Relaxed structures: SnSiGe2

In SnSiGe2, one Si atom in 7 was replaced by B or Ga. All runs used one cell of 28 atoms, in which the atoms and the lattice relaxed.

B substituting for Si in SnSiGe2 (R3m), 1 in 7, relaxed in PBE (VASP):
{"group": "R3", "cell": {"a": 10.858, "c": 20.498}, "sites": [["B", "3a", 0, 0, 0.0119], ["Ge", "3a", 0, 0, 0.38], ["Ge", "3a", 0, 0, 0.9084], ["Ge", "9b", 0.0415, 0.8294, 0.0432], ["Ge", "9b", 0.0477, 0.8077, 0.5604], ["Ge", "9b", 0.1416, 0.4287, 0.8958], ["Ge", "9b", 0.146, 0.4286, 0.3804], ["Si", "9b", 0.0527, 0.8077, 0.678], ["Si", "9b", 0.1421, 0.4223, 0.0131], ["Sn", "3a", 0, 0, 0.5101], ["Sn", "9b", 0.0457, 0.8109, 0.1745], ["Sn", "9b", 0.1481, 0.4365, 0.5119]]}

Ga substituting for Si in SnSiGe2 (R3m), 1 in 7, relaxed in PBE (VASP):
{"group": "R3", "cell": {"a": 11.012, "c": 20.668}, "sites": [["Ga", "3a", 0, 0, 0.013], ["Ge", "3a", 0, 0, 0.3799], ["Ge", "3a", 0, 0, 0.8937], ["Ge", "9b", 0.0488, 0.8069, 0.0466], ["Ge", "9b", 0.0489, 0.8104, 0.5626], ["Ge", "9b", 0.1401, 0.4284, 0.3798], ["Ge", "9b", 0.1439, 0.4293, 0.8944], ["Si", "9b", 0.0444, 0.8075, 0.6798], ["Si", "9b", 0.1445, 0.4297, 0.0118], ["Sn", "3a", 0, 0, 0.5109], ["Sn", "9b", 0.0486, 0.8077, 0.1767], ["Sn", "9b", 0.143, 0.4292, 0.5099]]}
